Relaxed structures: Ta4GaB

In Ta4GaB, every Ta atom was replaced by V or Zr. Each began in the structure of Ta4GaB, and the atoms and the lattice relaxed within its symmetry.

Ta4GaB (P4/mcc), relaxed in PBEsol (GPAW):
{"group": "P4/mcc", "cell": {"a": 6.011, "c": 4.99}, "sites": [["B", "2c", 0.5, 0.5, 0.25], ["Ga", "2a", 0, 0, 0.25], ["Ta", "8m", 0.1838, 0.3611, 0]]}

Ta4GaB (P4/mcc), relaxed in LDA (VASP):
{"group": "P4/mcc", "cell": {"a": 5.961, "c": 4.956}, "sites": [["B", "2c", 0.5, 0.5, 0.25], ["Ga", "2a", 0, 0, 0.25], ["Ta", "8m", 0.1832, 0.3601, 0]]}

V4GaB (P4/mcc), unstable to distortion according to a learned potential, relaxed in PBEsol (GPAW):
{"group": "P4/mcc", "cell": {"a": 5.547, "c": 4.702}, "sites": [["B", "2c", 0.5, 0.5, 0.25], ["Ga", "2a", 0, 0, 0.25], ["V", "8m", 0.1827, 0.3704, 0]]}

Zr4GaB (P4/mcc), relaxed in PBEsol (GPAW):
{"group": "P4/mcc", "cell": {"a": 6.312, "c": 5.363}, "sites": [["B", "2c", 0.5, 0.5, 0.25], ["Ga", "2a", 0, 0, 0.25], ["Zr", "8m", 0.1782, 0.358, 0]]}

Zr4GaB (P4/mcc), relaxed in LDA (VASP):
{"group": "P4/mcc", "cell": {"a": 6.262, "c": 5.327}, "sites": [["B", "2c", 0.5, 0.5, 0.25], ["Ga", "2a", 0, 0, 0.25], ["Zr", "8m", 0.1772, 0.3578, 0]]}

Zr4GaB (P4/mcc), held on the lattice of Ta4GaB, relaxed in r2SCAN (VASP):
{"group": "P4/mcc", "cell": {"a": 6.042, "c": 4.996}, "sites": [["B", "2c", 0.5, 0.5, 0.25], ["Ga", "2a", 0, 0, 0.25], ["Zr", "8m", 0.1715, 0.3588, 0]]}

Zr4GaB (P4/mcc), held on the lattice of Ta4GaB, relaxed in PBEsol (GPAW):
{"group": "P4/mcc", "cell": {"a": 6.01, "c": 4.99}, "sites": [["B", "2c", 0.5, 0.5, 0.25], ["Ga", "2a", 0, 0, 0.25], ["Zr", "8m", 0.1726, 0.36, 0]]}
